Relaxed structures: GeSi3O8

In GeSi3O8, every Ge atom was replaced by C, Ti, Zr or Sn. Each began in the structure of GeSi3O8, and the atoms and the lattice relaxed within its symmetry.

SnSi3O8 (P3m1), held on the lattice of GeSi3O8, relaxed in PBEsol:
{"group": "P3m1", "cell": {"a": 5.338, "c": 8.742}, "sites": [["O", "1b", "1/3", "2/3", 0.2158], ["O", "1c", "2/3", "1/3", 0.7606], ["O", "3d", 0.5005, 0.0009, 0.9897], ["O", "3d", 0.5078, 0.0156, 0.5244], ["Si", "1b", "1/3", "2/3", 0.036], ["Si", "1c", "2/3", "1/3", 0.5818], ["Si", "1c", "2/3", "1/3", 0.9385], ["Sn", "1b", "1/3", "2/3", 0.4249]]}
